Relaxed structures: VPt3

In VPt3, one Pt atom in 24 (site 2 of 2) was replaced by Li or As. All runs used one cell of 32 atoms, in which the atoms and the lattice relaxed.

VPt3 (I4/mmm), spin-polarized, relaxed in HSE12s (doubtful):
{"group": "I4/mmm", "cell": {"a": 3.895, "c": 7.899}, "sites": [["Pt", "2b", 0, 0, 0.5], ["Pt", "4d", 0, 0.5, 0.25], ["V", "2a", 0, 0, 0]]}

Li substituting for Pt (site 2 of 2) in VPt3 (I4/mmm), 1 in 24, spin-polarized, relaxed in r2SCAN:
{"group": "P-4m2", "cell": {"a": 7.704, "c": 7.892}, "sites": [["Li", "1b", 0.5, 0.5, 0], ["Pt", "1a", 0, 0, 0], ["Pt", "1c", 0.5, 0.5, 0.5], ["Pt", "1d", 0, 0, 0.5], ["Pt", "2g", 0, 0.5, 0.4979], ["Pt", "2g", 0, 0.5, 0.9964], ["Pt", "4h", 0.2544, 0.2544, 0], ["Pt", "4i", 0.25, 0.25, 0.5], ["Pt", "4j", 0, 0.2492, 0.2482], ["Pt", "4k", 0.261, 0.5, 0.754], ["V", "4j", 0, 0.2515, 0.7525], ["V", "4k", 0.2439, 0.5, 0.2547]]}

Li substituting for Pt (site 2 of 2) in VPt3 (I4/mmm), 1 in 24, spin-polarized, relaxed in PBEsol:
{"group": "P-4m2", "cell": {"a": 7.66, "c": 7.803}, "sites": [["Li", "1b", 0.5, 0.5, 0], ["Pt", "1a", 0, 0, 0], ["Pt", "1c", 0.5, 0.5, 0.5], ["Pt", "1d", 0, 0, 0.5], ["Pt", "2g", 0, 0.5, 0.498], ["Pt", "2g", 0, 0.5, 0.9968], ["Pt", "4h", 0.2546, 0.2546, 0], ["Pt", "4i", 0.2504, 0.2504, 0.5], ["Pt", "4j", 0, 0.2477, 0.2486], ["Pt", "4k", 0.2606, 0.5, 0.7534], ["V", "4j", 0, 0.2519, 0.7527], ["V", "4k", 0.2438, 0.5, 0.2546]]}

Li substituting for Pt (site 2 of 2) in VPt3 (I4/mmm), 1 in 24, spin-polarized, relaxed in HSE06:
{"group": "P-4m2", "cell": {"a": 7.743, "c": 7.858}, "sites": [["Li", "1b", 0.5, 0.5, 0], ["Pt", "1a", 0, 0, 0], ["Pt", "1c", 0.5, 0.5, 0.5], ["Pt", "1d", 0, 0, 0.5], ["Pt", "2g", 0, 0.5, 0.4986], ["Pt", "2g", 0, 0.5, 0.9999], ["Pt", "4h", 0.2557, 0.2557, 0], ["Pt", "4i", 0.2509, 0.2509, 0.5], ["Pt", "4j", 0, 0.25, 0.2486], ["Pt", "4k", 0.2622, 0.5, 0.7531], ["V", "4j", 0, 0.2534, 0.7522], ["V", "4k", 0.2416, 0.5, 0.251]]}

Li substituting for Pt (site 2 of 2) in VPt3 (I4/mmm), 1 in 24, spin-polarized, relaxed in HSE12s (doubtful):
{"group": "P-4m2", "cell": {"a": 7.764, "c": 7.915}, "sites": [["Li", "1b", 0.5, 0.5, 0], ["Pt", "1a", 0, 0, 0], ["Pt", "1c", 0.5, 0.5, 0.5], ["Pt", "1d", 0, 0, 0.5], ["Pt", "2g", 0, 0.5, 0.0034], ["Pt", "2g", 0, 0.5, 0.4952], ["Pt", "4h", 0.254, 0.254, 0], ["Pt", "4i", 0.251, 0.251, 0.5], ["Pt", "4j", 0, 0.2441, 0.2483], ["Pt", "4k", 0.2559, 0.5, 0.7548], ["V", "4j", 0, 0.2525, 0.7515], ["V", "4k", 0.2461, 0.5, 0.2557]]}

As substituting for Pt (site 2 of 2) in VPt3 (I4/mmm), 1 in 24, spin-polarized, relaxed in r2SCAN:
{"group": "P-4m2", "cell": {"a": 7.708, "c": 7.971}, "sites": [["As", "1b", 0.5, 0.5, 0], ["Pt", "1a", 0, 0, 0], ["Pt", "1c", 0.5, 0.5, 0.5], ["Pt", "1d", 0, 0, 0.5], ["Pt", "2g", 0, 0.5, 0.4994], ["Pt", "2g", 0, 0.5, 0], ["Pt", "4h", 0.2552, 0.2552, 0], ["Pt", "4i", 0.2492, 0.2492, 0.5], ["Pt", "4j", 0, 0.2485, 0.2481], ["Pt", "4k", 0.2529, 0.5, 0.7484], ["V", "4j", 0, 0.2497, 0.7505], ["V", "4k", 0.2414, 0.5, 0.2593]]}

As substituting for Pt (site 2 of 2) in VPt3 (I4/mmm), 1 in 24, spin-polarized, relaxed in PBEsol:
{"group": "P-4m2", "cell": {"a": 7.667, "c": 7.867}, "sites": [["As", "1b", 0.5, 0.5, 0], ["Pt", "1a", 0, 0, 0], ["Pt", "1c", 0.5, 0.5, 0.5], ["Pt", "1d", 0, 0, 0.5], ["Pt", "2g", 0, 0.5, 0.4973], ["Pt", "2g", 0, 0.5, 0.9998], ["Pt", "4h", 0.2542, 0.2542, 0], ["Pt", "4i", 0.2498, 0.2498, 0.5], ["Pt", "4j", 0, 0.248, 0.2487], ["Pt", "4k", 0.2521, 0.5, 0.749], ["V", "4j", 0, 0.2506, 0.7508], ["V", "4k", 0.2401, 0.5, 0.2582]]}

As substituting for Pt (site 2 of 2) in VPt3 (I4/mmm), 1 in 24, spin-polarized, relaxed in HSE06:
{"group": "P-4m2", "cell": {"a": 7.726, "c": 7.996}, "sites": [["As", "1b", 0.5, 0.5, 0], ["Pt", "1a", 0, 0, 0], ["Pt", "1c", 0.5, 0.5, 0.5], ["Pt", "1d", 0, 0, 0.5], ["Pt", "2g", 0, 0.5, 0.0005], ["Pt", "2g", 0, 0.5, 0.5049], ["Pt", "4h", 0.2553, 0.2553, 0], ["Pt", "4i", 0.2492, 0.2492, 0.5], ["Pt", "4j", 0, 0.2497, 0.2486], ["Pt", "4k", 0.2567, 0.5, 0.749], ["V", "4j", 0, 0.2506, 0.7512], ["V", "4k", 0.2408, 0.5, 0.2586]]}

As substituting for Pt (site 2 of 2) in VPt3 (I4/mmm), 1 in 24, spin-polarized, relaxed in HSE12s (doubtful):
{"group": "P-4m2", "cell": {"a": 7.742, "c": 7.996}, "sites": [["As", "1b", 0.5, 0.5, 0], ["Pt", "1a", 0, 0, 0], ["Pt", "1c", 0.5, 0.5, 0.5], ["Pt", "1d", 0, 0, 0.5], ["Pt", "2g", 0, 0.5, 0.5121], ["Pt", "2g", 0, 0.5, 0.9938], ["Pt", "4h", 0.253, 0.253, 0], ["Pt", "4i", 0.2481, 0.2481, 0.5], ["Pt", "4j", 0, 0.2554, 0.2487], ["Pt", "4k", 0.2636, 0.5, 0.7512], ["V", "4j", 0, 0.2478, 0.7519], ["V", "4k", 0.2405, 0.5, 0.2606]]}
